Relaxed structures: Ta

One point defect at a time was put into pure Ta: Ta vacancy; C interstitial. The perfect cell has 32 atoms. Its lattice was held, and the atoms relaxed.

A neutral Ta vacancy in Ta (Im-3m), 32-atom cell, relaxed in PBEsol (Quantum ESPRESSO):
{"group": "Fm-3m", "cell": {"a": 13.116}, "sites": [["Ta", "4b", 0, 0, 0.5], ["Ta", "8c", 0.25, 0.25, 0.25], ["Ta", "24d", 0, 0.25, 0.25], ["Ta", "24e", 0, 0, 0.257], ["Ta", "32f", 0.1184, 0.1184, 0.1184], ["Ta", "32f", 0.1275, 0.1275, 0.3725]]}

A neutral C interstitial in Ta (Im-3m), 32-atom cell, relaxed in PBEsol (Quantum ESPRESSO):
{"group": "I4/mmm", "cell": {"a": 9.275, "c": 13.116}, "sites": [["C", "2b", 0, 0, 0.5], ["Ta", "4e", 0, 0, 0.1181], ["Ta", "4e", 0, 0, 0.3447], ["Ta", "8g", 0, 0.5, 0.1246], ["Ta", "8i", 0, 0.2558, 0], ["Ta", "8j", 0, 0.2375, 0.5], ["Ta", "16m", 0.2483, 0.2483, 0.3749], ["Ta", "16n", 0, 0.256, 0.2438]]}
